Trigonal AuSn2Sb from first principles

The starting structure is a calculated one from the Alexandria database (agm001940166).

How was it computed?
r2SCAN: meta-GGA DFT (our DFT code), gave the structure
HSE06: hybrid DFT (our DFT code), at the r2SCAN geometry
PBEsol: plane-wave DFT (our DFT code), relaxed for itself
PET-OMat-S: machine-learned potential, relaxed for itself

Computing times, on virtual CPUs of a shared AMD EPYC server
Method | k-points | One run
r2SCAN (our DFT code) | 10×10×10 | 47 s on 1 CPU
r2SCAN (VASP) | 10×10×10 | not given
PBEsol (our DFT code) | 10×10×10 | 28 s on 1 CPU
r2SCAN+SOC (our DFT code) | 10×10×10 | 55 s on 2 CPUs
TM (VASP) | 10×10×10 | not given
HISS (our DFT code) | 10×10×10 | 42 s on 12 CPUs
HSE06 (our DFT code) | 10×10×10 | 41 s on 12 CPUs
PET-OMat-S | n/a | under 1 s on 1 CPU
One run is the wall time to compute the 4-atom cell from scratch, at fixed geometry with those k-points, plus any analysis of its bands, orbitals and charges, which differs between methods.

The Fermi velocity is from interpolated bands, which at times puts it 10 to 20% too low. HSE06 tends to make a metal's bands too wide and its moments too large, so a GGA is often nearer to measurement. The density of states is a broadened average over interpolated bands, and can be 20% or more from the value at the Fermi level itself.

Where are the atoms?
data_AuSn2Sb
_symmetry_space_group_name_H-M 'R-3m'
_symmetry_Int_Tables_number 166
_cell_length_a 4.219
_cell_length_b 4.219
_cell_length_c 20.059
_cell_angle_alpha 90
_cell_angle_beta 90
_cell_angle_gamma 120
loop_
_atom_site_label
_atom_site_fract_x
_atom_site_fract_y
_atom_site_fract_z
Sn1 0 0 0.2587
Sb1 0 0 0.5
Au1 0 0 0

What does the calculation predict?
Property | Method and value
Formation energy (eV/atom) | r2SCAN gives −0.033, PBEsol gives −0.098, PET-OMat-S gives −0.101
Volume per atom (Å³) | r2SCAN gives 25.77, PBEsol gives 25.10, PET-OMat-S gives 26.51
Bulk modulus (GPa) | PBEsol gives 71, PET-OMat-S gives 56
Density of states at E_F (states/eV per atom) | r2SCAN gives 0.39, HSE06 gives 0.35, PBEsol gives 0.43
Shear modulus (GPa) | PBEsol gives 22, PET-OMat-S gives 26
Debye temperature from elasticity (K) | PBEsol gives 178, PET-OMat-S gives 192
Highest phonon at Γ (cm⁻¹) | PBEsol gives 121, PET-OMat-S gives 108
Mean Fermi velocity (10⁵ m/s) | r2SCAN gives 10.5, HSE06 gives 11.5, PBEsol gives 9.7

It has no band gap in r2SCAN. It has none in HISS or HSE06 either.

What is known of its stability?
At 0 K, PBEsol finds no imaginary vibration at the zone centre.